Relaxed structures: GaAlSe2

In GaAlSe2, every Se atom was replaced by S or Te. Each began in the structure of GaAlSe2, and the atoms and the lattice relaxed within its symmetry.

GaAlSe2 (I4/mcm), unstable to distortion according to a learned potential, relaxed in r2SCAN (VASP):
{"group": "I4/mcm", "cell": {"a": 7.846, "c": 6.187}, "sites": [["Al", "4b", 0, 0.5, 0.25], ["Ga", "4a", 0, 0, 0.25], ["Se", "8h", 0.1656, 0.3344, 0.5]]}

GaAlSe2 (I4/mcm), unstable to distortion according to a learned potential, relaxed in LDA (GPAW):
{"group": "I4/mcm", "cell": {"a": 7.505, "c": 6.097}, "sites": [["Al", "4b", 0, 0.5, 0.25], ["Ga", "4a", 0, 0, 0.25], ["Se", "8h", 0.1741, 0.3259, 0.5]]}

GaAlSe2 (I4/mcm), unstable to distortion according to a learned potential, relaxed in LAK (VASP):
{"group": "I4/mcm", "cell": {"a": 8.114, "c": 6.293}, "sites": [["Al", "4b", 0, 0.5, 0.25], ["Ga", "4a", 0, 0, 0.25], ["Se", "8h", 0.1594, 0.3406, 0.5]]}

GaAlS2 (I4/mcm), unstable to distortion according to a learned potential, relaxed in PBEsol (Quantum ESPRESSO):
{"group": "I4/mcm", "cell": {"a": 7.341, "c": 5.888}, "sites": [["Al", "4b", 0, 0.5, 0.25], ["Ga", "4a", 0, 0, 0.25], ["S", "8h", 0.1664, 0.3336, 0.5]]}

GaAlS2 (I4/mcm), unstable to distortion according to a learned potential, relaxed in LDA (GPAW):
{"group": "I4/mcm", "cell": {"a": 7.229, "c": 5.842}, "sites": [["Al", "4b", 0, 0.5, 0.25], ["Ga", "4a", 0, 0, 0.25], ["S", "8h", 0.1683, 0.3317, 0.5]]}

GaAlS2 (I4/mcm), unstable to distortion according to a learned potential, relaxed in LAK (VASP):
{"group": "I4/mcm", "cell": {"a": 7.809, "c": 5.966}, "sites": [["Al", "4b", 0, 0.5, 0.25], ["Ga", "4a", 0, 0, 0.25], ["S", "8h", 0.1544, 0.3456, 0.5]]}

GaAlTe2 (I4/mcm), unstable to distortion according to a learned potential, relaxed in PBEsol (Quantum ESPRESSO):
{"group": "I4/mcm", "cell": {"a": 8.01, "c": 6.612}, "sites": [["Al", "4b", 0, 0.5, 0.25], ["Ga", "4a", 0, 0, 0.25], ["Te", "8h", 0.182, 0.318, 0]]}

GaAlTe2 (I4/mcm), unstable to distortion according to a learned potential, relaxed in LDA (GPAW):
{"group": "I4/mcm", "cell": {"a": 7.912, "c": 6.564}, "sites": [["Al", "4b", 0, 0.5, 0.25], ["Ga", "4a", 0, 0, 0.25], ["Te", "8h", 0.1829, 0.3171, 0]]}

GaAlTe2 (I4/mcm), unstable to distortion according to a learned potential, relaxed in LAK (VASP):
{"group": "I4/mcm", "cell": {"a": 8.67, "c": 6.867}, "sites": [["Al", "4b", 0, 0.5, 0.25], ["Ga", "4a", 0, 0, 0.25], ["Te", "8h", 0.1659, 0.3341, 0.5]]}

GaAlTe2 (I4/mcm), held on the lattice of GaAlSe2, relaxed in r2SCAN (VASP):
{"group": "I4/mcm", "cell": {"a": 7.846, "c": 6.187}, "sites": [["Al", "4b", 0, 0.5, 0.25], ["Ga", "4a", 0, 0, 0.25], ["Te", "8h", 0.1854, 0.3146, 0.5]]}

GaAlTe2 (I4/mcm), held on the lattice of GaAlSe2, relaxed in PBEsol (Quantum ESPRESSO):
{"group": "I4/mcm", "cell": {"a": 7.612, "c": 6.148}, "sites": [["Al", "4b", 0, 0.5, 0.25], ["Ga", "4a", 0, 0, 0.25], ["Te", "8h", 0.1931, 0.3069, 0.5]]}

GaAlTe2 (I4/mcm), held on the lattice of GaAlSe2, relaxed in LDA (GPAW):
{"group": "I4/mcm", "cell": {"a": 7.504, "c": 6.098}, "sites": [["Al", "4b", 0, 0.5, 0.25], ["Ga", "4a", 0, 0, 0.25], ["Te", "8h", 0.1941, 0.3059, 0.5]]}

GaAlTe2 (I4/mcm), held on the lattice of GaAlSe2, relaxed in LAK (VASP):
{"group": "I4/mcm", "cell": {"a": 8.114, "c": 6.291}, "sites": [["Al", "4b", 0, 0.5, 0.25], ["Ga", "4a", 0, 0, 0.25], ["Te", "8h", 0.1797, 0.3203, 0.5]]}
